Relaxed structures: La2TiIr3Si4

One point defect at a time was put into La2TiIr3Si4: Si vacancy (site 3 of 3); Ir vacancy (5-fold site); H interstitial. The perfect cell has 30 atoms. Its lattice was held, and the atoms relaxed.

La2TiIr3Si4 (P-4m2), relaxed in r2SCAN:
{"group": "P-4m2", "cell": {"a": 4.188, "c": 10.371}, "sites": [["Ir", "1b", 0.5, 0.5, 0], ["Ir", "2g", 0, 0.5, 0.3811], ["La", "2g", 0, 0.5, 0.7425], ["Si", "1c", 0.5, 0.5, 0.5], ["Si", "1d", 0, 0, 0.5], ["Si", "2g", 0, 0.5, 0.141], ["Ti", "1a", 0, 0, 0]]}

La2TiIr3Si4 (P-4m2), relaxed in PBEsol:
{"group": "P-4m2", "cell": {"a": 4.158, "c": 10.293}, "sites": [["Ir", "1b", 0.5, 0.5, 0], ["Ir", "2g", 0, 0.5, 0.3799], ["La", "2g", 0, 0.5, 0.7425], ["Si", "1c", 0.5, 0.5, 0.5], ["Si", "1d", 0, 0, 0.5], ["Si", "2g", 0, 0.5, 0.1412], ["Ti", "1a", 0, 0, 0]]}

A neutral Si vacancy (site 3 of 3) in La2TiIr3Si4 (P-4m2), 30-atom cell, relaxed in r2SCAN:
29
Lattice="4.1879 4.1879 0 -8.3759 4.1879 0 0 0 10.3707" pbc="T T T"
Ir -2.094 6.282 0.022
Ir -2.135 2.081 0.061
Ir -6.241 6.294 0.061
Si -6.296 4.182 1.439
Si -2.08 4.194 1.439
Si 2.094 4.188 1.457
La -4.153 6.275 2.628
La -0.035 6.289 2.628
La 0 2.094 2.772
Ir -6.269 4.18 3.964
Ir -2.107 4.196 3.964
Ir 2.094 4.188 3.951
Si -2.229 2.083 5.178
Si -4.188 4.188 5.203
Si -0.008 4.307 5.186
Si -6.147 6.293 5.178
Si -2.094 6.282 5.205
Si -4.18 8.257 5.186
Ir 0 2.094 6.156
Ir -4.249 2.141 6.522
Ir -4.127 6.235 6.522
La 2.094 4.188 7.647
La -2.049 4.065 7.689
La -6.326 4.311 7.689
Si -0.043 6.091 9.035
Si -4.145 6.473 9.035
Ti 0.01 0.495 10.27
Ti -0.01 3.693 10.27
Ti -4.188 4.188 10.298

A neutral Si vacancy (site 3 of 3) in La2TiIr3Si4 (P-4m2), 30-atom cell, relaxed in PBEsol:
29
Lattice="4.158 4.158 0 -8.316 4.158 0 0 0 10.2934" pbc="T T T"
Ir -2.079 6.237 0.013
Ir -2.124 2.082 0.055
Ir -6.192 6.234 0.055
Si -6.269 4.131 1.435
Si -2.047 4.185 1.435
Si 2.079 4.158 1.421
La -4.154 6.237 2.628
La -0.004 6.237 2.628
La 0 2.079 2.715
Ir -6.234 4.159 3.921
Ir -2.082 4.157 3.921
Ir 2.079 4.158 3.897
Si -2.13 2.063 5.157
Si -4.158 4.158 5.16
Si 0.001 4.198 5.158
Si -2.079 6.237 5.158
Si -6.186 6.253 5.157
Si -4.159 8.276 5.158
Ir 0 2.079 6.297
Ir -4.125 6.226 6.447
Ir -0.033 6.248 6.447
La -2.098 4.099 7.627
La -6.218 4.217 7.627
La 2.079 4.158 7.619
Si -0.041 6.07 8.943
Si -4.117 6.404 8.943
Ti 0.026 0.495 10.149
Ti -0.026 3.663 10.149
Ti -4.158 4.158 10.241

A neutral Ir vacancy (5-fold site) in La2TiIr3Si4 (P-4m2), 30-atom cell, relaxed in r2SCAN:
29
Lattice="4.1879 4.1879 0 -8.3759 4.1879 0 0 0 10.3707" pbc="T T T"
Ir -2.168 2.088 0.033
Ti 0.018 4.29 0.02
Ir -6.208 6.288 0.033
Ti -4.206 8.274 0.02
Si -6.276 4.199 1.472
Si -2.1 4.177 1.472
Si 2.094 4.188 1.518
La 0 2.094 2.611
La -4.244 2.153 2.656
La -4.132 6.222 2.656
Ir -2.018 4.142 3.978
Ir -6.357 4.234 3.978
Ir 2.094 4.188 3.987
Si -2.225 2.089 5.103
Si 0.022 4.322 5.146
Si -6.15 6.286 5.103
Si -4.21 8.242 5.146
Si -4.188 4.188 5.16
Si -2.094 6.282 5.187
Ir -4.186 2.133 6.43
Ir -4.189 6.243 6.43
La -2.037 4.143 7.656
La -6.339 4.232 7.656
La 2.094 4.188 7.668
Si -4.21 2.113 8.879
Si -4.166 6.263 8.879
Si 0 2.094 9.164
Ti -4.188 4.188 10.36
Ir -2.094 6.282 10.359

A neutral Ir vacancy (5-fold site) in La2TiIr3Si4 (P-4m2), 30-atom cell, relaxed in PBEsol:
29
Lattice="4.158 4.158 0 -8.316 4.158 0 0 0 10.2934" pbc="T T T"
Ir -2.184 2.111 0.016
Ir -6.132 6.205 0.016
Si 2.079 4.158 1.386
Si -6.199 4.146 1.511
Si -2.117 4.17 1.511
La 0 2.079 2.481
La -4.178 2.107 2.703
La -4.138 6.209 2.703
Ir 2.079 4.158 3.823
Ir -1.986 4.087 3.98
Ir -6.33 4.229 3.98
Si -2.001 2.004 5.145
Si 2.001 2.154 5.145
Si -0.086 0.081 5.168
Si 0.086 4.077 5.168
Si -4.158 4.158 5.156
Si -2.079 6.237 5.166
Ir 0.063 6.189 6.325
Ir -4.221 6.285 6.325
La -2.044 4.126 7.573
La -6.272 4.19 7.573
La 2.079 4.158 7.665
Si -4.185 2.137 8.75
Si -4.131 6.179 8.75
Si 0 2.079 9.141
Ti -4.158 4.158 10.284
Ti -0.065 4.314 10.29
Ir -2.079 6.237 10.284
Ti -4.093 8.16 10.29

A neutral H interstitial in La2TiIr3Si4 (P-4m2), 30-atom cell, relaxed in r2SCAN:
31
Lattice="4.1879 4.1879 0 -8.3759 4.1879 0 0 0 10.3707" pbc="T T T"
Ir 2.068 2.16 0.002
H 0.444 2.156 0.412
Si -6.278 4.215 1.447
Si -2.107 4.255 1.462
Si 2.088 4.294 1.459
La -4.201 2.16 2.642
La -4.205 6.346 2.64
La -0.02 2.168 2.764
Ir -6.287 4.245 3.929
Ir -2.116 4.268 3.943
Ir 2.083 4.255 3.945
Si -0.004 0.022 5.172
Si 2.119 2.149 5.176
Si -2.166 2.168 5.174
Si -4.207 4.257 5.175
Si -0.019 4.3 5.176
Si -2.107 6.358 5.172
Ir -0.031 2.157 6.327
Ir -4.22 2.179 6.435
Ir -4.185 6.337 6.43
La 2.07 4.239 7.672
La -6.293 4.261 7.697
La -2.112 4.266 7.683
Si -0.067 2.155 8.737
Si -4.191 2.14 8.932
Si -4.185 6.379 8.925
Ti -0.018 0.121 10.349
Ti -0.029 4.192 10.348
Ir -2.084 2.178 10.355
Ti -4.184 4.267 10.357
Ir -2.092 6.332 10.367

A neutral H interstitial in La2TiIr3Si4 (P-4m2), 30-atom cell, relaxed in PBEsol:
31
Lattice="4.158 4.158 0 -8.316 4.158 0 0 0 10.2934" pbc="T T T"
Ir 2.058 2.148 0.001
H 0.405 2.14 0.402
Si -6.241 4.193 1.434
Si -2.094 4.224 1.449
Si 2.065 4.256 1.455
La -4.172 2.145 2.622
La -4.172 6.302 2.621
La -0.021 2.15 2.74
Ir -6.239 4.217 3.886
Ir -2.1 4.237 3.899
Ir 2.068 4.223 3.908
Si 0 0.025 5.133
Si 2.104 2.132 5.138
Si -2.143 2.153 5.135
Si -4.174 4.226 5.137
Si -0.021 4.266 5.137
Si -2.09 6.312 5.133
Ir -0.025 2.143 6.292
Ir -4.188 2.163 6.398
Ir -4.152 6.292 6.393
La -6.246 4.23 7.642
La -2.093 4.234 7.629
La 2.06 4.212 7.614
Si -0.056 2.14 8.685
Si -4.154 2.129 8.859
Si -4.157 6.33 8.851
Ti -0.029 0.107 10.273
Ir -2.064 2.156 10.281
Ti -4.159 4.237 10.279
Ti -0.028 4.177 10.272
Ir -2.076 6.29 10.287
